Relaxed structures: Pt2Ge

In Pt2Ge, one Ge atom in 18 (site 1 of 2) was replaced by Zn or Bi. All runs used one cell of 54 atoms, in which the atoms and the lattice relaxed.

Pt2Ge (P31m), relaxed in PBEsol:
{"group": "P31m", "cell": {"a": 6.754, "c": 3.464}, "sites": [["Ge", "1a", 0, 0, 0.9986], ["Ge", "2b", "1/3", "2/3", 0.505], ["Pt", "3c", 0, 0.2842, 0.4979], ["Pt", "3c", 0, 0.6224, 0.9992]]}

Pt2Ge (P31m), relaxed in r2SCAN:
{"group": "P31m", "cell": {"a": 6.735, "c": 3.567}, "sites": [["Ge", "1a", 0, 0, 0.0178], ["Ge", "2b", "1/3", "2/3", 0.4374], ["Pt", "3c", 0, 0.3744, 0.0129], ["Pt", "3c", 0, 0.7129, 0.523]]}

Pt2Ge (P31m), relaxed in HSEsol:
{"group": "P31m", "cell": {"a": 6.667, "c": 3.49}, "sites": [["Ge", "1a", 0, 0, 0.9993], ["Ge", "2b", "1/3", "2/3", 0.5027], ["Pt", "3c", 0, 0.2793, 0.4988], ["Pt", "3c", 0, 0.6177, 0.9996]]}

Zn substituting for Ge (site 1 of 2) in Pt2Ge (P31m), 1 in 18, relaxed in PBEsol:
{"group": "R3", "cell": {"a": 11.679, "c": 20.829}, "sites": [["Ge", "3a", 0, 0, 0.0058], ["Ge", "3a", 0, 0, 0.3294], ["Ge", "3a", 0, 0, 0.5001], ["Ge", "3a", 0, 0, 0.6626], ["Ge", "3a", 0, 0, 0.8326], ["Ge", "9b", 0.0001, 0.6637, 0.582], ["Ge", "9b", 0.0002, 0.3366, 0.5821], ["Ge", "9b", 0.002, 0.3348, 0.4162], ["Ge", "9b", 0.0021, 0.6672, 0.4161], ["Pt", "9b", 0.0913, 0.9084, 0.918], ["Pt", "9b", 0.0923, 0.1846, 0.7481], ["Pt", "9b", 0.0939, 0.188, 0.415], ["Pt", "9b", 0.0947, 0.1896, 0.2475], ["Pt", "9b", 0.0968, 0.1938, 0.5827], ["Pt", "9b", 0.0969, 0.903, 0.0842], ["Pt", "9b", 0.2043, 0.4089, 0.8323], ["Pt", "9b", 0.2068, 0.7929, 0.3313], ["Pt", "9b", 0.2068, 0.414, 0.6679], ["Pt", "9b", 0.2072, 0.4145, 0.4989], ["Pt", "9b", 0.2073, 0.7924, 0.9984], ["Pt", "9b", 0.2085, 0.7911, 0.1664], ["Zn", "3a", 0, 0, 0.1647]]}

Bi substituting for Ge (site 1 of 2) in Pt2Ge (P31m), 1 in 18, relaxed in PBEsol:
{"group": "R3m", "cell": {"a": 11.845, "c": 20.616}, "sites": [["Bi", "3a", 0, 0, 0.1632], ["Ge", "3a", 0, 0, 0.0052], ["Ge", "3a", 0, 0, 0.3275], ["Ge", "3a", 0, 0, 0.4957], ["Ge", "3a", 0, 0, 0.6626], ["Ge", "3a", 0, 0, 0.8339], ["Ge", "18c", 0.0068, 0.337, 0.589], ["Ge", "18c", 0.0074, 0.3379, 0.4223], ["Pt", "9b", 0.092, 0.1839, 0.919], ["Pt", "9b", 0.0921, 0.1842, 0.7493], ["Pt", "9b", 0.0956, 0.1911, 0.5812], ["Pt", "9b", 0.0967, 0.1933, 0.4123], ["Pt", "9b", 0.1047, 0.2093, 0.2478], ["Pt", "9b", 0.1053, 0.2105, 0.0773], ["Pt", "9b", 0.2012, 0.4024, 0.8339], ["Pt", "9b", 0.2071, 0.4141, 0.6691], ["Pt", "9b", 0.2081, 0.4162, 0.5008], ["Pt", "9b", 0.2103, 0.4207, 0.3326], ["Pt", "9b", 0.2118, 0.4237, 0.1635], ["Pt", "9b", 0.2124, 0.4249, 0.9945]]}

Bi substituting for Ge (site 1 of 2) in Pt2Ge (P31m), 1 in 18, relaxed in r2SCAN:
{"group": "R3m", "cell": {"a": 11.8, "c": 21.337}, "sites": [["Bi", "3a", 0, 0, 0.1605], ["Ge", "3a", 0, 0, 0.0019], ["Ge", "3a", 0, 0, 0.3271], ["Ge", "3a", 0, 0, 0.4927], ["Ge", "3a", 0, 0, 0.6602], ["Ge", "3a", 0, 0, 0.8304], ["Ge", "18c", 0.0058, 0.3376, 0.431], ["Ge", "18c", 0.0063, 0.3364, 0.5972], ["Pt", "9b", 0.0926, 0.1852, 0.9157], ["Pt", "9b", 0.094, 0.188, 0.7458], ["Pt", "9b", 0.0968, 0.1936, 0.5775], ["Pt", "9b", 0.0993, 0.1987, 0.4093], ["Pt", "9b", 0.1055, 0.211, 0.2448], ["Pt", "9b", 0.1063, 0.2127, 0.0745], ["Pt", "9b", 0.2011, 0.4022, 0.8342], ["Pt", "9b", 0.209, 0.4179, 0.6672], ["Pt", "9b", 0.2096, 0.4192, 0.4991], ["Pt", "9b", 0.2117, 0.4234, 0.3299], ["Pt", "9b", 0.2127, 0.4255, 0.1613], ["Pt", "9b", 0.2135, 0.4269, 0.9931]]}

Bi substituting for Ge (site 1 of 2) in Pt2Ge (P31m), 1 in 18, relaxed in HSE06:
{"group": "R3m", "cell": {"a": 11.747, "c": 21.043}, "sites": [["Bi", "3a", 0, 0, 0.1644], ["Ge", "3a", 0, 0, 0.0043], ["Ge", "3a", 0, 0, 0.3285], ["Ge", "3a", 0, 0, 0.4981], ["Ge", "3a", 0, 0, 0.6651], ["Ge", "3a", 0, 0, 0.8345], ["Ge", "18c", 0.0063, 0.3363, 0.586], ["Ge", "18c", 0.0071, 0.3366, 0.4189], ["Pt", "9b", 0.0909, 0.1818, 0.9186], ["Pt", "9b", 0.0909, 0.1819, 0.7505], ["Pt", "9b", 0.0931, 0.1863, 0.5828], ["Pt", "9b", 0.0933, 0.1866, 0.4143], ["Pt", "9b", 0.1021, 0.2042, 0.2499], ["Pt", "9b", 0.1025, 0.2049, 0.0783], ["Pt", "9b", 0.2005, 0.401, 0.8335], ["Pt", "9b", 0.2054, 0.4109, 0.6685], ["Pt", "9b", 0.2059, 0.4118, 0.5007], ["Pt", "9b", 0.2082, 0.4164, 0.3341], ["Pt", "9b", 0.2091, 0.4183, 0.1649], ["Pt", "9b", 0.2097, 0.4193, 0.9957]]}

Bi substituting for Ge (site 1 of 2) in Pt2Ge (P31m), 1 in 18, relaxed in HSEsol:
{"group": "R3m", "cell": {"a": 11.671, "c": 20.794}, "sites": [["Bi", "3a", 0, 0, 0.1642], ["Ge", "3a", 0, 0, 0.0043], ["Ge", "3a", 0, 0, 0.3286], ["Ge", "3a", 0, 0, 0.498], ["Ge", "3a", 0, 0, 0.6652], ["Ge", "3a", 0, 0, 0.8346], ["Ge", "18c", 0.0062, 0.3362, 0.5857], ["Ge", "18c", 0.007, 0.3365, 0.4189], ["Pt", "9b", 0.0911, 0.1821, 0.7506], ["Pt", "9b", 0.0911, 0.1821, 0.9187], ["Pt", "9b", 0.0931, 0.1862, 0.5828], ["Pt", "9b", 0.0933, 0.1867, 0.4142], ["Pt", "9b", 0.1018, 0.2037, 0.2499], ["Pt", "9b", 0.1025, 0.205, 0.0784], ["Pt", "9b", 0.2007, 0.4015, 0.8336], ["Pt", "9b", 0.2055, 0.4109, 0.6685], ["Pt", "9b", 0.206, 0.4121, 0.5008], ["Pt", "9b", 0.2082, 0.4164, 0.334], ["Pt", "9b", 0.2092, 0.4183, 0.1651], ["Pt", "9b", 0.2096, 0.4193, 0.9958]]}
